Relaxed structures: MnAl12

In MnAl12, one Al atom in 24 was replaced by Zn, Sn or Pb. All runs used one cell of 26 atoms, in which the atoms and the lattice relaxed.

Zn substituting for Al in MnAl12 (Im-3), 1 in 24, relaxed in r2SCAN:
26
Lattice="-0.0105 7.3991 0 -7.4298 0.0105 0 0 0 7.3998" pbc="T T T"
Mn -7.427 0.013 0
Al -5.178 1.389 0
Al -2.256 1.375 0
Al -5.185 6.033 0
Al -2.262 6.022 0
Al -7.431 2.257 1.376
Al -7.432 5.161 1.38
Al -5.1 3.718 1.474
Al -2.337 3.699 1.457
Al -1.396 7.396 2.242
Al -3.72 1.449 2.326
Al -3.735 5.942 2.336
Al -6.064 7.407 2.257
Al -1.464 2.317 3.7
Al -5.977 2.382 3.7
Mn -3.678 3.679 3.7
Zn -5.999 5.107 3.7
Al -1.459 5.077 3.7
Al -3.72 1.449 5.074
Al -3.735 5.942 5.064
Al -6.064 7.407 5.143
Al -1.396 7.396 5.157
Al -5.1 3.718 5.926
Al -2.337 3.699 5.943
Al -7.431 2.257 6.024
Al -7.432 5.161 6.019

Zn substituting for Al in MnAl12 (Im-3), 1 in 24, relaxed in PBEsol:
26
Lattice="-0.0105 7.4025 0 -7.4351 0.0105 0 0 0 7.4056" pbc="T T T"
Mn -7.431 0.013 0
Al -5.179 1.386 0
Al -2.264 1.371 0
Al -5.184 6.041 0
Al -2.267 6.027 0
Al -7.437 2.261 1.373
Al -7.435 5.158 1.379
Al -5.1 3.721 1.472
Al -2.343 3.7 1.454
Al -1.394 7.398 2.248
Al -3.725 1.445 2.331
Al -3.738 5.948 2.342
Al -6.074 7.41 2.267
Al -1.461 2.32 3.703
Al -5.99 2.396 3.703
Mn -3.679 3.681 3.703
Zn -6.005 5.106 3.703
Al -1.448 5.074 3.703
Al -3.725 1.445 5.074
Al -3.738 5.948 5.064
Al -6.074 7.41 5.139
Al -1.394 7.398 5.158
Al -5.1 3.721 5.934
Al -7.437 2.261 6.033
Al -2.343 3.7 5.952
Al -7.435 5.158 6.027

Zn substituting for Al in MnAl12 (Im-3), 1 in 24, relaxed in r2SCAN+rVV10:
26
Lattice="-0.0105 7.3887 0 -7.4188 0.0105 0 0 0 7.3894" pbc="T T T"
Mn -7.416 0.013 0
Al -5.169 1.386 0
Al -2.255 1.372 0
Al -5.175 6.027 0
Al -2.26 6.015 0
Al -7.42 2.255 1.372
Al -7.42 5.152 1.377
Al -5.091 3.713 1.47
Al -2.336 3.694 1.453
Al -1.392 7.385 2.241
Al -3.715 1.445 2.324
Al -3.73 5.935 2.334
Al -6.057 7.396 2.257
Al -1.46 2.315 3.695
Al -5.971 2.382 3.695
Mn -3.673 3.674 3.695
Zn -5.991 5.099 3.695
Al -1.453 5.068 3.695
Al -3.715 1.445 5.065
Al -3.73 5.935 5.055
Al -6.057 7.396 5.133
Al -1.392 7.385 5.148
Al -5.091 3.713 5.919
Al -2.336 3.694 5.936
Al -7.42 2.255 6.017
Al -7.42 5.152 6.012

Sn substituting for Al in MnAl12 (Im-3), 1 in 24, relaxed in r2SCAN:
26
Lattice="-0.01 7.4403 0 -7.479 0.01 0 0 0 7.5015" pbc="T T T"
Al -5.18 1.4 0
Al -2.247 1.401 0
Al -5.228 6.025 0
Al -2.288 6.067 0
Mn -7.479 7.446 0
Al -7.475 2.276 1.403
Al -5.124 3.694 1.442
Al -0.054 5.182 1.355
Al -2.345 3.719 1.485
Al -6.056 0.051 2.185
Al -1.384 0.007 2.264
Al -3.717 1.467 2.346
Al -3.731 5.998 2.307
Al -5.986 2.261 3.751
Al -1.46 2.328 3.751
Mn -3.733 3.707 3.751
Sn -6.119 5.142 3.751
Al -1.585 5.135 3.751
Al -1.384 0.007 5.237
Al -3.717 1.467 5.155
Al -3.731 5.998 5.194
Al -6.056 0.051 5.316
Al -2.345 3.719 6.017
Al -7.475 2.276 6.098
Al -5.124 3.694 6.06
Al -0.054 5.182 6.146

Sn substituting for Al in MnAl12 (Im-3), 1 in 24, relaxed in PBEsol:
26
Lattice="-0.0092 7.4488 0 -7.4819 0.0092 0 0 0 7.4995" pbc="T T T"
Al -5.173 1.392 0
Al -2.251 1.398 0
Al -5.227 6.034 0
Al -2.298 6.08 0
Mn -7.48 7.452 0
Al -7.477 2.284 1.397
Al -5.122 3.698 1.437
Al -0.055 5.182 1.352
Al -2.352 3.724 1.477
Al -6.063 0.05 2.195
Al -1.378 0.006 2.272
Al -3.735 6.012 2.316
Al -3.716 1.464 2.351
Al -5.994 2.268 3.75
Al -1.452 2.339 3.75
Mn -3.734 3.709 3.75
Sn -6.124 5.137 3.75
Al -1.581 5.135 3.75
Al -3.716 1.464 5.149
Al -1.378 0.006 5.227
Al -3.735 6.012 5.184
Al -6.063 0.05 5.305
Al -2.352 3.724 6.023
Al -7.477 2.284 6.102
Al -5.122 3.698 6.063
Al -0.055 5.182 6.148

Sn substituting for Al in MnAl12 (Im-3), 1 in 24, relaxed in r2SCAN+rVV10:
26
Lattice="-0.0094 7.4306 0 -7.4675 0.0094 0 0 0 7.4889" pbc="T T T"
Al -5.17 1.394 0
Al -2.246 1.397 0
Al -5.218 6.018 0
Al -2.286 6.061 0
Mn -7.467 7.435 0
Al -7.464 2.275 1.399
Al -5.115 3.689 1.438
Al -0.053 5.173 1.352
Al -2.344 3.714 1.48
Al -6.049 0.05 2.186
Al -1.38 0.006 2.263
Al -3.711 1.463 2.345
Al -3.725 5.992 2.307
Al -5.979 2.26 3.744
Al -1.455 2.328 3.744
Mn -3.729 3.702 3.744
Sn -6.11 5.132 3.744
Al -1.58 5.125 3.744
Al -3.711 1.463 5.144
Al -1.38 0.006 5.226
Al -3.725 5.992 5.182
Al -6.049 0.05 5.303
Al -2.344 3.714 6.009
Al -7.464 2.275 6.09
Al -5.115 3.689 6.051
Al -0.053 5.173 6.137

Pb substituting for Al in MnAl12 (Im-3), 1 in 24, relaxed in r2SCAN:
26
Lattice="-0.0229 7.4513 0 -7.5092 0.023 0 0 0 7.5451" pbc="T T T"
Al -5.192 1.42 0
Al -2.243 1.41 0
Al -5.27 6.03 0
Al -2.319 6.082 0
Mn -7.522 7.473 0
Al -0.089 5.191 1.337
Al -7.504 2.298 1.413
Al -5.14 3.699 1.443
Al -2.358 3.724 1.501
Al -6.069 0.085 2.157
Al -1.385 0.009 2.268
Al -3.757 6.016 2.306
Al -3.722 1.473 2.356
Al -5.993 2.247 3.773
Al -1.462 2.33 3.773
Mn -3.73 3.694 3.773
Pb -6.21 5.166 3.773
Al -1.65 5.159 3.773
Al -3.722 1.473 5.189
Al -3.757 6.016 5.239
Al -1.385 0.009 5.277
Al -6.069 0.085 5.388
Al -2.358 3.724 6.045
Al -7.504 2.298 6.132
Al -5.14 3.699 6.103
Al -0.089 5.191 6.208

Pb substituting for Al in MnAl12 (Im-3), 1 in 24, relaxed in PBEsol:
26
Lattice="-0.0232 7.4609 0 -7.5108 0.0233 0 0 0 7.5394" pbc="T T T"
Al -5.182 1.411 0
Al -2.246 1.406 0
Al -5.269 6.042 0
Al -2.333 6.098 0
Mn -7.523 7.481 0
Al -0.092 5.192 1.333
Al -7.504 2.308 1.405
Al -5.137 3.705 1.437
Al -2.365 3.729 1.49
Al -6.076 0.084 2.168
Al -1.377 0.009 2.277
Al -3.763 6.033 2.316
Al -3.719 1.47 2.361
Al -5.999 2.256 3.77
Al -1.451 2.345 3.77
Mn -3.728 3.695 3.77
Pb -6.216 5.159 3.77
Al -1.647 5.16 3.77
Al -3.719 1.47 5.178
Al -3.763 6.033 5.223
Al -1.377 0.009 5.262
Al -6.076 0.084 5.371
Al -2.365 3.729 6.049
Al -7.504 2.308 6.134
Al -5.137 3.705 6.103
Al -0.092 5.192 6.207

Pb substituting for Al in MnAl12 (Im-3), 1 in 24, relaxed in r2SCAN+rVV10:
26
Lattice="-0.022 7.4411 0 -7.4975 0.022 0 0 0 7.5307" pbc="T T T"
Al -5.181 1.413 0
Al -2.242 1.406 0
Al -5.259 6.023 0
Al -2.317 6.076 0
Mn -7.509 7.462 0
Al -0.087 5.181 1.334
Al -7.492 2.296 1.408
Al -5.131 3.694 1.438
Al -2.356 3.719 1.495
Al -6.062 0.083 2.158
Al -1.381 0.009 2.267
Al -3.751 6.01 2.305
Al -3.716 1.468 2.354
Al -5.987 2.246 3.765
Al -1.457 2.331 3.765
Mn -3.726 3.69 3.765
Al -1.644 5.149 3.765
Pb -6.199 5.155 3.765
Al -3.716 1.468 5.176
Al -3.751 6.01 5.226
Al -1.381 0.009 5.263
Al -6.062 0.083 5.373
Al -2.356 3.719 6.036
Al -7.492 2.296 6.123
Al -5.131 3.694 6.093
Al -0.087 5.181 6.197
